Relaxed structures: TaNbO5

One point defect at a time was put into TaNbO5: O vacancy (site 2 of 4); Ta vacancy. The perfect cell has 28 atoms. Its lattice was held, and the atoms relaxed.

TaNbO5 (Cm), relaxed in PBE (VASP):
{"group": "Cm", "cell": {"a": 8.6, "b": 6.743, "c": 5.846, "beta": 130.82}, "sites": [["Nb", "2a", 0.2063, 0, 0.1247], ["O", "2a", 0.0741, 0, 0.2767], ["O", "2a", 0.3933, 0.5, 0.7202], ["O", "2a", 0.4831, 0, 0.5011], ["O", "4b", 0.235, 0.2484, 0.9995], ["Ta", "2a", 0.2642, 0.5, 0.8782]]}

A neutral O vacancy (site 2 of 4) in TaNbO5 (Cm), 28-atom cell, relaxed in PBE (VASP):
27
Lattice="-8.5967 0 -0.2363 -0.7127 0 -8.8709 -3.942 -6.7429 4.3173" pbc="T T T"
Nb -7.888 -0.1 -8.483
O -1.046 -0.144 -7.665
O -8.614 -3.409 -5.889
Ta -10.369 -3.475 -5.289
O -11.094 -5.173 -4.734
O -6.804 -5.158 -4.616
O -2.601 -1.801 -4.586
O -6.913 -1.686 -4.512
Nb -7.539 -3.456 -4.065
Nb -3.29 -0.086 -3.978
O -9.28 -3.499 -3.471
O -11.071 -6.653 -2.393
O -6.612 -3.444 -2.367
O -2.361 -0.138 -2.303
O -8.263 -0.104 -1.45
O -8.4 -6.722 -1.432
O -3.933 -3.565 -1.371
Ta -10.11 -6.738 -0.731
Ta -5.663 -3.491 -0.676
Ta -1.409 -0.134 -0.594
O -6.454 -5.171 -0.184
O -2.018 -1.908 -0.158
O -6.34 -1.769 -0.081
Nb -2.791 -3.587 0.386
O -8.961 -6.721 1.009
O -4.508 -3.646 1.064
O -10.447 -3.67 1.81

A neutral Ta vacancy in TaNbO5 (Cm), 28-atom cell, spin-polarized, relaxed in PBE (VASP):
27
Lattice="-8.5967 0 -0.2363 -0.7127 0 -8.8709 -3.942 -6.7429 4.3173" pbc="T T T"
Nb -7.864 -0.105 -8.57
O -1.06 -0.105 -7.618
O -7.848 -0.105 -6.619
O -8.595 -3.527 -5.933
O -4.534 -0.105 -5.554
Ta -10.292 -3.488 -5.216
O -6.745 -1.985 -4.915
O -2.546 -1.784 -4.68
O -10.899 -5.229 -4.613
O -6.871 -5.209 -4.514
Nb -7.483 -3.431 -4.049
Nb -3.138 -0.105 -3.972
O -9.284 -3.258 -3.495
O -4.837 -0.105 -3.355
O -6.574 -3.267 -2.399
O -2.234 -0.105 -2.274
O -3.94 -3.426 -1.38
O -8.248 -0.105 -1.369
Ta -5.638 -3.465 -0.662
O -10.687 -4.967 -0.597
Ta -1.445 -0.105 -0.511
O -6.488 -5.169 -0.363
O -6.244 -1.724 -0.059
O -2.216 -1.744 0.039
Nb -2.828 -3.522 0.504
O -4.63 -3.695 1.058
O -10.516 -3.686 1.918
